Orthorhombic AuHg2InS4 from first principles

This crystal was built from CuHg2InS4 (Pmn21) by replacing Cu by Au.

Structure relaxed by r2SCAN in our DFT code. Also run on that structure: the hybrid HSE06 (VASP). Relaxed separately: PBEsol (our DFT code).

Computing times, on virtual CPUs of a shared AMD EPYC server
Method | k-points | One run
r2SCAN (our DFT code) | 3×4×4 | 2.3 min on 1 CPU
r2SCAN (VASP) | 3×4×4 | not given
PBEsol (our DFT code) | 3×4×4 | 72 s on 1 CPU
r2SCAN+SOC (our DFT code) | 3×4×4 | 2.7 min on 4 CPUs
LMBJ (VASP) | 3×4×4 | not given
HSE06 (VASP) | 2×2×2 | not given
r2SCANh+SOC (our DFT code) | 2×2×2 | 3.2 min on 6 CPUs
One run is the wall time to compute the 16-atom cell from scratch, at fixed geometry with those k-points, plus any analysis of its bands, orbitals and charges, which differs between methods.

An atom moved by 0.9 Å as the cell relaxed, so its bonds may not be those that it was built with. Spin-orbit coupling is left out of the properties listed below, though the crystal holds Hg. The formation energy's elemental references include the S8 molecule.

The crystal is orthorhombic (Pmn21). Its primitive cell in extended XYZ format, in Å:
16
Lattice="8.4245 0 0 0 7.1452 0 0 0 6.7482" pbc="T T T"
S 0 5.797 2.591
S 4.212 1.348 5.965
S 0 1.403 5.697
S 4.212 5.742 2.323
S 2.062 4.993 5.884
S 2.15 2.152 2.51
S 6.363 4.993 5.884
S 6.274 2.152 2.51
Au 0 6.802 0.495
Au 4.212 0.343 3.869
In 0 1.089 3.17
In 4.212 6.056 6.544
Hg 2.181 4.49 3.412
Hg 2.031 2.655 0.038
Hg 6.244 4.49 3.412
Hg 6.393 2.655 0.038

Band gap (eV): r2SCAN gives 1.16, HSE06 gives 1.71, PBEsol gives 0.87
Formation energy (eV/atom): r2SCAN gives −0.341, PBEsol gives −0.254
Volume per atom (Å³): r2SCAN gives 25.39, PBEsol gives 24.47
Harmonic-mean electron mass (m_e): r2SCAN gives 0.315

In r2SCAN the gap is indirect.

At 0 K, PBEsol finds no imaginary vibration at the zone centre, though the machine-learned potential MACE-MPA-0+D3(BJ) finds a vibration that is very soft or unstable.